Relaxed structures: OsC4O4

In OsC4O4, a fraction x of the Os atoms was replaced by Fe. Every composition used one cell of 18 atoms with 2 of these sites, and the atoms and the lattice relaxed.

FeOsC8O8 (C2/m), relaxed in rVV10:
{"group": "C2/m", "cell": {"a": 15.364, "b": 5.717, "c": 6.76, "beta": 115.75}, "sites": [["C", "4i", 0.0558, 0.5, 0.2974], ["C", "4i", 0.0619, 0, 0.7997], ["C", "4i", 0.1187, 0.5, 0.0032], ["C", "4i", 0.1288, 0, 0.2506], ["Fe", "2b", 0, 0.5, 0], ["O", "4i", 0.0916, 0.5, 0.4871], ["O", "4i", 0.0989, 0, 0.6833], ["O", "4i", 0.1942, 0.5, 0.0046], ["O", "4i", 0.2044, 0, 0.3971], ["Os", "2a", 0, 0, 0]]}
